Relaxed structures: ScMnPt2

In ScMnPt2, every Pt atom was replaced by Cu, Pd or Au. Each began in the structure of ScMnPt2, and the atoms and the lattice relaxed within its symmetry.

ScMnPt2 (P4/mmm), spin-polarized, relaxed in LDA (GPAW) (doubtful):
{"group": "P4/mmm", "cell": {"a": 4.013, "c": 3.698}, "sites": [["Mn", "1c", 0.5, 0.5, 0], ["Pt", "2e", 0, 0.5, 0.5], ["Sc", "1a", 0, 0, 0]]}

ScMnPt2 (P4/mmm), spin-polarized, relaxed in MS1 (VASP):
{"group": "P4/mmm", "cell": {"a": 4.085, "c": 3.754}, "sites": [["Mn", "1c", 0.5, 0.5, 0], ["Pt", "2e", 0, 0.5, 0.5], ["Sc", "1a", 0, 0, 0]]}

ScMnCu2 (P4/mmm), spin-polarized, relaxed in LDA (Quantum ESPRESSO):
{"group": "P4/mmm", "cell": {"a": 3.654, "c": 3.844}, "sites": [["Cu", "2e", 0, 0.5, 0.5], ["Mn", "1c", 0.5, 0.5, 0], ["Sc", "1a", 0, 0, 0]]}

ScMnPd2 (P4/mmm), spin-polarized, relaxed in LDA (Quantum ESPRESSO):
{"group": "P4/mmm", "cell": {"a": 4.017, "c": 3.664}, "sites": [["Mn", "1c", 0.5, 0.5, 0], ["Pd", "2e", 0, 0.5, 0.5], ["Sc", "1a", 0, 0, 0]]}

ScMnPd2 (P4/mmm), spin-polarized, relaxed in r2SCAN (VASP):
{"group": "P4/mmm", "cell": {"a": 4.199, "c": 3.652}, "sites": [["Mn", "1c", 0.5, 0.5, 0], ["Pd", "2e", 0, 0.5, 0.5], ["Sc", "1a", 0, 0, 0]]}

ScMnPd2 (P4/mmm), spin-polarized, relaxed in MS1 (VASP):
{"group": "P4/mmm", "cell": {"a": 4.165, "c": 3.675}, "sites": [["Mn", "1c", 0.5, 0.5, 0], ["Pd", "2e", 0, 0.5, 0.5], ["Sc", "1a", 0, 0, 0]]}

ScMnAu2 (P4/mmm), spin-polarized, not the ground state, relaxed in r2SCAN (VASP):
{"group": "P4/mmm", "cell": {"a": 4.593, "c": 3.43}, "sites": [["Au", "2e", 0, 0.5, 0.5], ["Mn", "1c", 0.5, 0.5, 0], ["Sc", "1a", 0, 0, 0]]}

ScMnAu2 (P4/mmm), spin-polarized, not the ground state, relaxed in MS1 (VASP):
{"group": "P4/mmm", "cell": {"a": 4.557, "c": 3.429}, "sites": [["Au", "2e", 0, 0.5, 0.5], ["Mn", "1c", 0.5, 0.5, 0], ["Sc", "1a", 0, 0, 0]]}

ScMnAu2 (P4/mmm), held on the lattice of ScMnPt2, spin-polarized, relaxed in PBEsol (VASP) (doubtful):
{"group": "P4/mmm", "cell": {"a": 4.061, "c": 3.725}, "sites": [["Au", "2e", 0, 0.5, 0.5], ["Mn", "1c", 0.5, 0.5, 0], ["Sc", "1a", 0, 0, 0]]}

ScMnAu2 (P4/mmm), held on the lattice of ScMnPt2, spin-polarized, relaxed in LDA (Quantum ESPRESSO):
{"group": "P4/mmm", "cell": {"a": 4.013, "c": 3.691}, "sites": [["Au", "2e", 0, 0.5, 0.5], ["Mn", "1c", 0.5, 0.5, 0], ["Sc", "1a", 0, 0, 0]]}

ScMnAu2 (P4/mmm), held on the lattice of ScMnPt2, spin-polarized, relaxed in r2SCAN (VASP) (doubtful):
{"group": "P4/mmm", "cell": {"a": 4.121, "c": 3.749}, "sites": [["Au", "2e", 0, 0.5, 0.5], ["Mn", "1c", 0.5, 0.5, 0], ["Sc", "1a", 0, 0, 0]]}

ScMnAu2 (P4/mmm), held on the lattice of ScMnPt2, spin-polarized, relaxed in MS1 (VASP) (doubtful):
{"group": "P4/mmm", "cell": {"a": 4.085, "c": 3.754}, "sites": [["Au", "2e", 0, 0.5, 0.5], ["Mn", "1c", 0.5, 0.5, 0], ["Sc", "1a", 0, 0, 0]]}
